Relaxed structures: CaInAlS4

One point defect at a time was put into CaInAlS4: In-on-Al antisite; Ca-on-In antisite; H interstitial. The perfect cell has 28 atoms. Its lattice was held, and the atoms relaxed.

A neutral In-on-Al antisite in CaInAlS4 (Cmcm), 28-atom cell, relaxed in r2SCAN:
{"group": "Imm2", "cell": {"a": 7.553, "b": 15.466, "c": 11.589}, "sites": [["Al", "2b", 0, 0.5, 0.64], ["Al", "4d", 0, 0.2516, 0.3587], ["Ca", "4d", 0, 0.1256, 0.0052], ["Ca", "4d", 0, 0.3735, 0.998], ["In", "2a", 0, 0, 0.3505], ["In", "2a", 0, 0, 0.6483], ["In", "2b", 0, 0.5, 0.3543], ["In", "4d", 0, 0.2545, 0.6445], ["S", "4c", 0.2292, 0.5, 0.5115], ["S", "4c", 0.2384, 0, 0.5006], ["S", "4d", 0, 0.1279, 0.7685], ["S", "4d", 0, 0.136, 0.2423], ["S", "4d", 0, 0.3668, 0.2408], ["S", "4d", 0, 0.3864, 0.7579], ["S", "8e", 0.2279, 0.2507, 0.4878]]}

A neutral In-on-Al antisite in CaInAlS4 (Cmcm), 28-atom cell, relaxed in PBEsol:
{"group": "Imm2", "cell": {"a": 7.479, "b": 15.374, "c": 11.54}, "sites": [["Al", "2a", 0, 0, 0.3596], ["Al", "4d", 0, 0.2482, 0.6418], ["Ca", "4d", 0, 0.1266, 0.0017], ["Ca", "4d", 0, 0.3747, 0.9948], ["In", "2a", 0, 0, 0.6464], ["In", "2b", 0, 0.5, 0.3512], ["In", "2b", 0, 0.5, 0.65], ["In", "4d", 0, 0.2453, 0.3549], ["S", "4c", 0.2306, 0, 0.4892], ["S", "4c", 0.2395, 0.5, 0.4996], ["S", "4d", 0, 0.1136, 0.24], ["S", "4d", 0, 0.133, 0.7612], ["S", "4d", 0, 0.3641, 0.7595], ["S", "4d", 0, 0.3719, 0.23], ["S", "8e", 0.2296, 0.2491, 0.5118]]}

A neutral Ca-on-In antisite in CaInAlS4 (Cmcm), 28-atom cell, spin-polarized, relaxed in r2SCAN:
28
Lattice="-7.5534 0 0 3.7767 -5.7943 7.7328 3.7767 5.7943 7.7328" pbc="T T T"
Ca -0.036 0.015 0.068
S -2.191 -0.025 1.867
S -5.602 -0.262 2.029
S 0.015 -2.805 3.881
Ca -0.255 0.08 3.89
S -0.185 2.906 3.927
Al 0.086 -4.127 5.702
S 1.752 0.356 5.748
Al -3.92 1.567 5.678
S -2.269 0.069 5.821
In 0.078 4.189 5.974
Ca -4.286 -1.851 6.173
S 0.472 -2.765 7.45
S -3.778 2.995 7.471
Ca -0.184 0.022 7.656
S 0.035 2.827 7.981
S -3.1 -3.14 8.276
In -0.347 -4.073 9.44
S 2.139 -0.235 9.487
In 3.786 1.656 9.529
Al 3.92 -1.662 9.815
S -1.986 -0.08 9.794
Al -0.004 4.164 9.792
S 0.096 2.764 11.504
S -0.148 -2.828 11.595
Ca 0.193 -0.006 11.559
S 5.606 0.177 13.46
S 2.121 0.226 13.631

A neutral Ca-on-In antisite in CaInAlS4 (Cmcm), 28-atom cell, spin-polarized, relaxed in PBEsol:
28
Lattice="-7.4788 0 0 3.7394 -5.77 7.6871 3.7394 5.77 7.6871" pbc="T T T"
Ca -0.077 0.007 0.075
S -2.217 0.03 1.85
S -5.603 -0.309 2.029
S -0.045 -2.791 3.811
Ca -0.287 0.087 3.85
S -0.266 2.896 3.949
Al 0.11 -4.11 5.642
Al -3.896 1.575 5.601
S 1.707 0.349 5.691
S -2.261 0.05 5.779
In 0.093 4.155 6.002
Ca -4.254 -1.822 6.214
S 0.533 -2.739 7.379
S -3.68 3.012 7.372
Ca -0.194 0.009 7.593
S 0.118 2.772 7.99
S -2.972 -3.145 8.274
In -0.481 -4.029 9.323
S 2.15 -0.253 9.364
In 3.77 1.658 9.404
Al 3.928 -1.652 9.817
S -1.922 -0.056 9.763
Al -0.006 4.142 9.772
S -0.213 -2.79 11.478
Ca 0.27 -0.016 11.485
S 0.094 2.747 11.509
S 5.578 0.155 13.339
S 2.108 0.226 13.604

A neutral H interstitial in CaInAlS4 (Cmcm), 28-atom cell, relaxed in r2SCAN:
29
Lattice="-7.5534 0 0 3.7767 -5.7943 7.7328 3.7767 5.7943 7.7328" pbc="T T T"
S -1.88 -0.269 1.907
S -5.326 -0.017 2.04
Ca 0.092 0.047 3.878
S -4.288 3.004 4.146
S 0 -2.773 4.182
In 0.506 4.009 5.456
In -3.799 -1.636 5.753
S -2.103 0.257 5.758
Al 0.129 -4.198 5.936
S 1.98 0.147 5.938
Al -3.886 1.68 5.914
S 0.135 -2.851 7.733
S -3.748 2.994 7.747
Ca -3.508 -5.726 7.759
S -3.614 -2.931 7.79
Ca -0.156 -0.13 7.786
H -1.434 2.962 7.772
S -0.076 2.815 7.922
Al 3.673 -1.631 9.569
S 2.008 -0.053 9.579
S -2.107 -0.188 9.846
Al 0.058 4.225 9.767
In 0.422 -4.024 9.894
In 3.783 1.698 9.87
S 3.127 -3.038 11.21
S 0.002 2.803 11.461
Ca 0.183 -0.017 11.688
S 2.304 0 13.542
S 5.768 0.298 13.613

A neutral H interstitial in CaInAlS4 (Cmcm), 28-atom cell, relaxed in PBEsol:
29
Lattice="-7.4788 0 0 3.7394 -5.77 7.6871 3.7394 5.77 7.6871" pbc="T T T"
S -1.809 -0.301 1.886
S -5.244 0.014 2.027
Ca 0.121 0.072 3.847
S -4.362 2.995 4.143
S -0.061 -2.724 4.186
In 0.536 3.998 5.396
In -3.78 -1.655 5.692
S -2.094 0.244 5.673
Al 0.14 -4.162 5.924
S 1.933 0.12 5.94
Al -3.87 1.665 5.891
Ca -3.446 -5.701 7.719
S -3.486 -2.925 7.738
S 0.227 -2.809 7.713
Ca -0.221 -0.134 7.74
H -1.461 2.945 7.685
S -3.627 2.987 7.717
S -0.064 2.797 7.813
Al 3.601 -1.624 9.503
S 1.96 -0.025 9.491
Al 0.072 4.193 9.677
S -2.098 -0.193 9.839
In 3.741 1.705 9.848
In 0.492 -3.992 9.879
S 2.995 -3.013 11.164
S -0.072 2.75 11.36
Ca 0.203 -0.05 11.624
S 2.294 -0.007 13.463
S 5.739 0.298 13.541
